Relaxed structures: Co2PtPdSi4

In Co2PtPdSi4, one Co atom in 8 (next to 2 Co, 2 Pt and 6 Si) was replaced by Ni, Zn or Au. All runs used one cell of 32 atoms, in which the atoms and the lattice relaxed.

Co2PtPdSi4 (Pm), relaxed in PBEsol:
{"group": "Pm", "cell": {"a": 5.241, "b": 3.394, "c": 5.86, "beta": 90.79}, "sites": [["Co", "1a", 0.5059, 0, 0.3014], ["Co", "1b", 0.4927, 0.5, 0.6951], ["Pd", "1b", 0.9953, 0.5, 0.8025], ["Pt", "1a", 0.0035, 0, 0.2021], ["Si", "1a", 0.2142, 0, 0.5802], ["Si", "1a", 0.6565, 0, 0.9173], ["Si", "1b", 0.3436, 0.5, 0.0794], ["Si", "1b", 0.7882, 0.5, 0.422]]}

Co2PtPdSi4 (Pm), relaxed in r2SCAN:
{"group": "Pm", "cell": {"a": 5.255, "b": 3.403, "c": 5.891, "beta": 90.78}, "sites": [["Co", "1a", 0.5044, 0, 0.2999], ["Co", "1b", 0.494, 0.5, 0.6955], ["Pd", "1b", 0.9969, 0.5, 0.8009], ["Pt", "1a", 0.0017, 0, 0.2048], ["Si", "1a", 0.2155, 0, 0.5794], ["Si", "1a", 0.6552, 0, 0.9197], ["Si", "1b", 0.3445, 0.5, 0.0774], ["Si", "1b", 0.7878, 0.5, 0.4224]]}

Ni substituting for Co (next to 2 Co, 2 Pt and 6 Si) in Co2PtPdSi4 (Pm), 1 in 8, relaxed in PBEsol:
32
Lattice="-5.2214 0 5.8121 5.2967 0 5.8838 -5.259 6.7894 -0.0359" pbc="T T T"
Co -2.658 1.681 1.77
Co -2.657 5.137 1.776
Si 1.088 0 2.44
Si -4.094 3.403 2.426
Si -6.352 5.095 3.339
Si -1.093 1.694 3.375
Si -1.066 5.072 3.362
Co -2.573 0 4.043
Ni 2.686 0 4.063
Co -2.571 3.411 4.069
Pt -5.213 3.404 4.636
Pt 0.067 0 4.681
Pt 0.046 3.385 4.672
Si -3.417 1.694 5.347
Si -8.676 5.095 5.311
Si 1.833 1.708 5.414
Si -3.426 5.081 5.378
Si -1.762 0 6.292
Si -7.035 3.405 6.302
Si -1.776 3.385 6.338
Si 3.523 0 6.386
Pd -5.236 1.724 6.956
Pd 0.016 1.71 7.002
Pd -5.243 5.08 6.966
Pd 0.023 5.065 6.992
Co -2.619 1.652 7.624
Co -2.62 5.109 7.618
Si 1.157 0 8.315
Si -4.056 3.386 8.274
Si -1.028 1.717 9.21
Co -2.533 3.378 9.917
Pt 0.066 0 10.526

Ni substituting for Co (next to 2 Co, 2 Pt and 6 Si) in Co2PtPdSi4 (Pm), 1 in 8, relaxed in r2SCAN:
32
Lattice="-5.2206 0 5.8363 5.2927 0 5.9054 -5.2566 6.8399 -0.0346" pbc="T T T"
Co -2.652 1.705 1.774
Co -2.65 5.174 1.778
Si -4.089 3.432 2.435
Si 1.097 0 2.451
Si -1.099 1.71 3.392
Si -6.356 5.13 3.357
Si -1.067 5.112 3.377
Co -2.578 0 4.07
Ni 2.676 0 4.096
Co -2.578 3.446 4.093
Pt -5.22 3.429 4.639
Pt 0.057 0 4.682
Pt 0.037 3.411 4.674
Si -8.667 5.129 5.339
Si -3.41 1.71 5.374
Si 1.833 1.725 5.446
Si -3.424 5.115 5.411
Si -1.773 0 6.308
Si -7.038 3.431 6.316
Si 3.51 0 6.407
Si -1.782 3.409 6.351
Pd -5.228 1.73 6.995
Pd 0.021 1.718 7.039
Pd -5.236 5.122 7.005
Pd 0.028 5.11 7.03
Co -2.614 1.666 7.649
Co -2.616 5.135 7.645
Si 1.17 0 8.346
Si -4.053 3.408 8.306
Si -1.031 1.728 9.248
Co -2.542 3.394 9.963
Pt 0.054 0 10.549

Zn substituting for Co (next to 2 Co, 2 Pt and 6 Si) in Co2PtPdSi4 (Pm), 1 in 8, relaxed in PBEsol:
32
Lattice="-5.2731 0 5.8286 5.3364 0 5.8891 -5.3048 6.7982 -0.0303" pbc="T T T"
Co -2.69 1.712 1.813
Co -2.677 5.226 1.795
Si 0.955 0 2.35
Si -4.101 3.439 2.44
Si -0.992 5 3.34
Si -1.123 1.691 3.391
Si -6.427 5.107 3.361
Zn 2.716 0 3.949
Co -2.612 0 4.032
Co -2.595 3.466 4.09
Pt 0.083 0 4.681
Pt 0.043 3.345 4.69
Pt -5.262 3.453 4.66
Si -3.463 1.697 5.326
Si -8.767 5.102 5.296
Si 1.836 1.75 5.514
Si -3.468 5.049 5.483
Si -1.783 0 6.249
Si -7.112 3.444 6.344
Si -1.807 3.354 6.375
Si 3.577 0 6.483
Pd -5.29 1.778 6.944
Pd -0.004 1.714 7.016
Pd 0.015 5.02 6.974
Pd -5.308 5.084 6.985
Co -2.646 1.572 7.654
Co -2.658 5.086 7.672
Si 1.155 0 8.337
Si -4.069 3.359 8.299
Si -0.96 1.799 9.199
Co -2.563 3.332 9.949
Pt 0.015 0 10.542

Zn substituting for Co (next to 2 Co, 2 Pt and 6 Si) in Co2PtPdSi4 (Pm), 1 in 8, relaxed in r2SCAN:
32
Lattice="-5.2861 0 5.8602 5.3446 0 5.9167 -5.3153 6.8249 -0.0282" pbc="T T T"
Co -2.691 1.721 1.822
Co -2.676 5.246 1.8
Si 0.962 0 2.37
Si -4.102 3.454 2.457
Si -1.132 1.695 3.408
Si -0.994 5.027 3.355
Si -6.447 5.129 3.38
Zn 2.71 0 3.982
Co -2.626 0 4.062
Co -2.609 3.486 4.122
Pt 0.062 0 4.69
Pt 0.032 3.361 4.695
Pt -5.284 3.463 4.667
Si -8.777 5.121 5.339
Si -3.462 1.704 5.367
Si -3.477 5.067 5.525
Si 1.838 1.758 5.553
Si -1.798 0 6.273
Si -1.817 3.37 6.396
Si -7.132 3.454 6.368
Si 3.568 0 6.485
Pd -5.294 1.779 6.99
Pd 0.022 5.046 7.019
Pd -5.315 5.098 7.031
Pd 0 1.726 7.06
Co -2.647 1.579 7.689
Co -2.661 5.104 7.711
Si -4.072 3.371 8.345
Si 1.163 0 8.383
Si -0.965 1.798 9.244
Co -2.58 3.339 10.01
Pt 0.01 0 10.577

Au substituting for Co (next to 2 Co, 2 Pt and 6 Si) in Co2PtPdSi4 (Pm), 1 in 8, relaxed in PBEsol:
32
Lattice="-5.2668 0 5.8256 5.3375 0 5.8929 -5.3022 6.8561 -0.0336" pbc="T T T"
Co -2.68 1.729 1.793
Co -2.675 5.183 1.764
Si 0.985 0 2.321
Si -4.114 3.448 2.435
Si -0.994 5.048 3.337
Si -1.119 1.709 3.394
Si -6.422 5.147 3.361
Co -2.612 0 4.038
Au 2.681 0 4.019
Co -2.586 3.45 4.072
Pt -0.001 0 4.689
Pt 0.049 3.386 4.692
Pt -5.253 3.47 4.659
Si -3.451 1.712 5.337
Si -8.753 5.145 5.303
Si 1.83 1.811 5.502
Si -3.472 5.045 5.468
Si -1.801 0 6.298
Si -1.789 3.396 6.349
Si -7.091 3.46 6.316
Si 3.609 0 6.533
Pd 0.008 1.714 7.016
Pd -5.285 1.791 6.952
Pd -5.295 5.142 6.983
Pd 0.018 5.065 6.986
Co -2.64 1.673 7.623
Co -2.645 5.127 7.652
Si 1.176 0 8.324
Si -4.079 3.408 8.295
Si -0.959 1.808 9.196
Co -2.551 3.406 9.932
Pt 0.083 0 10.562

Au substituting for Co (next to 2 Co, 2 Pt and 6 Si) in Co2PtPdSi4 (Pm), 1 in 8, relaxed in r2SCAN:
32
Lattice="-5.2776 0 5.8556 5.3457 0 5.9206 -5.3117 6.888 -0.0325" pbc="T T T"
Co -2.679 1.738 1.797
Co -2.672 5.206 1.769
Si 0.988 0 2.344
Si -4.115 3.464 2.451
Si -1.127 1.717 3.411
Si -0.996 5.078 3.352
Si -6.439 5.171 3.378
Au 2.675 0 4.05
Co -2.626 0 4.066
Co -2.599 3.466 4.1
Pt -0.02 0 4.7
Pt 0.038 3.405 4.699
Pt -5.273 3.483 4.667
Si -8.762 5.169 5.344
Si -3.451 1.719 5.377
Si 1.833 1.828 5.536
Si -3.479 5.06 5.503
Si -1.815 0 6.321
Si -7.109 3.476 6.336
Si -1.797 3.412 6.368
Si 3.606 0 6.547
Pd -5.286 1.792 6.999
Pd 0.026 5.096 7.031
Pd -5.297 5.164 7.027
Pd 0.015 1.724 7.059
Co -2.638 1.682 7.658
Co -2.645 5.15 7.685
Si -4.081 3.424 8.339
Si 1.184 0 8.368
Si -0.962 1.81 9.24
Co -2.565 3.422 9.988
Pt 0.075 0 10.598
